Relaxed structures: SnCdSe2

In SnCdSe2, one Cd atom in 8 was replaced by Ga, In or Sb. All runs used one cell of 32 atoms, in which the atoms and the lattice relaxed.

Sb substituting for Cd in SnCdSe2 (P4/mmm), 1 in 8, relaxed in r2SCAN (VASP):
{"group": "I4/mmm", "cell": {"a": 11.752, "c": 11.749}, "sites": [["Cd", "2b", 0, 0, 0.5], ["Cd", "4c", 0, 0.5, 0], ["Cd", "8h", 0.2484, 0.2484, 0.5], ["Sb", "2a", 0, 0, 0], ["Se", "4d", 0, 0.5, 0.25], ["Se", "4e", 0, 0, 0.2523], ["Se", "8f", 0.25, 0.25, 0.25], ["Se", "8i", 0, 0.2488, 0], ["Se", "8j", 0, 0.2515, 0.5], ["Sn", "16n", 0, 0.2512, 0.2516]]}

Sb substituting for Cd in SnCdSe2 (P4/mmm), 1 in 8, relaxed in PBEsol (GPAW):
{"group": "I4/mmm", "cell": {"a": 11.602, "c": 11.602}, "sites": [["Cd", "2b", 0, 0, 0.5], ["Cd", "4c", 0, 0.5, 0], ["Cd", "8h", 0.2483, 0.2483, 0.5], ["Sb", "2a", 0, 0, 0], ["Se", "4d", 0, 0.5, 0.25], ["Se", "4e", 0, 0, 0.2522], ["Se", "8f", 0.25, 0.25, 0.25], ["Se", "8i", 0, 0.2502, 0], ["Se", "8j", 0, 0.2506, 0.5], ["Sn", "16n", 0, 0.251, 0.2514]]}
